Crystal record: Ba3Mg3In2Ga (P-62m)

Ba3Mg3In2Ga was derived from Ca3Mg3In2Ga (P-62m) by replacing Ca by Ba.

r2SCAN: meta-GGA DFT (our DFT code), gave the structure
HSE06: hybrid DFT (our DFT code), relaxed for itself
PBEsol: plane-wave DFT (our DFT code), relaxed for itself
PET-OMAD-S: machine-learned potential, relaxed for itself

Computing times, on virtual CPUs of a shared AMD EPYC server
Method | k-points | One run
r2SCAN (our DFT code) | 5×5×8 | 88 s on 1 CPU
r2SCAN (VASP) | 5×5×8 | not given
PBEsol (our DFT code) | 5×5×8 | 42 s on 1 CPU
r2SCAN+SOC (our DFT code) | 5×5×8 | 90 s on 2 CPUs
HSE06 (our DFT code) | 5×5×8 | 52 s on 8 CPUs
PET-OMAD-S | n/a | under 1 s on 1 CPU
One run is the wall time to compute the 9-atom cell from scratch, at fixed geometry with those k-points, plus any analysis of its bands, orbitals and charges, which differs between methods.

A machine-learned potential finds that this structure, once disturbed, distorts and gains at least 8 meV per atom. HSE06 tends to make a metal's bands too wide and its moments too large, so a GGA is often nearer to measurement. The density of states is a broadened average over interpolated bands, and can be 20% or more from the value at the Fermi level itself.

data_Ba3Mg3In2Ga
_symmetry_space_group_name_H-M 'P-62m'
_symmetry_Int_Tables_number 189
_cell_length_a 8.208
_cell_length_b 8.208
_cell_length_c 5.049
_cell_angle_alpha 90
_cell_angle_beta 90
_cell_angle_gamma 120
loop_
_atom_site_label
_atom_site_fract_x
_atom_site_fract_y
_atom_site_fract_z
Mg1 0 0.7737 0.5
Ba1 0 0.4193 0
Ga1 0 0 0
In1 0.3333 0.6667 0.5

Property | r2SCAN | HSE06 | PBEsol | PET-OMAD-S
Formation energy (eV/atom) | −0.317 | −0.279 | −0.285 | −0.275
Volume per atom (Å³) | 32.73 | 32.96 | 31.08 | 31.46
Bulk modulus (GPa) | n/a | n/a | 29 | 26
Density of states at E_F (states/eV per atom) | 0.90 | 0.85 | 0.88 | n/a
Shear modulus (GPa) | n/a | n/a | 15 | 10
Debye temperature from elasticity (K) | n/a | n/a | 189 | 154
Highest phonon at Γ (cm⁻¹) | n/a | 200 | 213 | 183

It has no band gap in r2SCAN. It has none in HSE06 either.

At 0 K, PBEsol finds no imaginary vibration at the zone centre, though HSE06 finds almost no stiffness against one strain.